Relaxed structures: BeZnO2

In BeZnO2, one Zn atom in 10 was replaced by Ag or Au. All runs used one cell of 40 atoms, in which the atoms and the lattice relaxed.

Ag substituting for Zn in BeZnO2 (I-42d), 1 in 10, spin-polarized, relaxed in PBE (Quantum ESPRESSO):
{"group": "I-4", "cell": {"a": 9.715, "c": 7.958}, "sites": [["Ag", "2b", 0, 0, 0.5], ["Be", "2a", 0, 0, 0], ["Be", "2d", 0, 0.5, 0.75], ["Be", "8g", 0.101, 0.306, 0.5007], ["Be", "8g", 0.1014, 0.7979, 0.2498], ["O", "8g", 0.0241, 0.1364, 0.1268], ["O", "8g", 0.0376, 0.6747, 0.3756], ["O", "8g", 0.0572, 0.6265, 0.8755], ["O", "8g", 0.0826, 0.1778, 0.632], ["O", "8g", 0.2237, 0.7352, 0.1244], ["Zn", "2c", 0, 0.5, 0.25], ["Zn", "8g", 0.0993, 0.8004, 0.7474], ["Zn", "8g", 0.1025, 0.2976, 0.0013]]}

Au substituting for Zn in BeZnO2 (I-42d), 1 in 10, spin-polarized, relaxed in PBE (Quantum ESPRESSO):
{"group": "I-4", "cell": {"a": 9.726, "c": 7.96}, "sites": [["Au", "2b", 0, 0, 0.5], ["Be", "2a", 0, 0, 0], ["Be", "2d", 0, 0.5, 0.75], ["Be", "8g", 0.101, 0.7972, 0.25], ["Be", "8g", 0.1015, 0.3074, 0.5002], ["O", "8g", 0.0239, 0.1367, 0.1263], ["O", "8g", 0.0376, 0.6742, 0.376], ["O", "8g", 0.0568, 0.6271, 0.875], ["O", "8g", 0.0842, 0.1794, 0.6318], ["O", "8g", 0.2231, 0.7351, 0.1247], ["Zn", "2c", 0, 0.5, 0.25], ["Zn", "8g", 0.0995, 0.8016, 0.7467], ["Zn", "8g", 0.1028, 0.2974, 0.0005]]}
